Relaxed structures: MnSiN2

A uniaxial stress strained MnSiN2 along [001]. Positive strain is tensile. Indices refer to the conventional cell of the ordered crystal (Cm). The atoms and the rest of the lattice relaxed, so that the only stress is the imposed one.

MnSiN2 (Cm), -1.5% uniaxial strain along [001], spin-polarized, relaxed in PBEsol (VASP):
{"group": "Cm", "cell": {"a": 4.941, "b": 2.838, "c": 5.346, "beta": 90.19}, "sites": [["Mn", "2a", 0.3342, 0, 0.0159], ["N", "2a", 0.3329, 0, 0.3945], ["N", "2a", 0.4993, 0.5, 0.8286], ["Si", "2a", 0.0003, 0, 0.511]]}

MnSiN2 (Cm), -3% uniaxial strain along [001], spin-polarized, relaxed in PBEsol (VASP):
{"group": "Cm", "cell": {"a": 4.961, "b": 2.848, "c": 5.264, "beta": 90.26}, "sites": [["Mn", "2a", 0.3348, 0, 0.0163], ["N", "2a", 0.3322, 0, 0.3953], ["N", "2a", 0.4998, 0.5, 0.8297], ["Si", "2a", 0.4998, 0.5, 0.5087]]}

MnSiN2 (Cm), -4.5% uniaxial strain along [001], spin-polarized, relaxed in PBEsol (VASP):
{"group": "Cm", "cell": {"a": 4.984, "b": 2.859, "c": 5.183, "beta": 90.37}, "sites": [["Mn", "2a", 0.3356, 0, 0.0164], ["N", "2a", 0.0004, 0, 0.8308], ["N", "2a", 0.3314, 0, 0.3967], ["Si", "2a", 0.4993, 0.5, 0.5061]]}

MnSiN2 (Cm), -4.5% uniaxial strain along [001], other dimensions held, spin-polarized, relaxed in PBEsol (VASP):
{"group": "Cm", "cell": {"a": 4.926, "b": 2.83, "c": 5.183, "beta": 90.14}, "sites": [["Mn", "2a", 0.3352, 0, 0.0181], ["N", "2a", 0.0007, 0, 0.8303], ["N", "2a", 0.3317, 0, 0.3951], ["Si", "2a", 0.4991, 0.5, 0.5065]]}
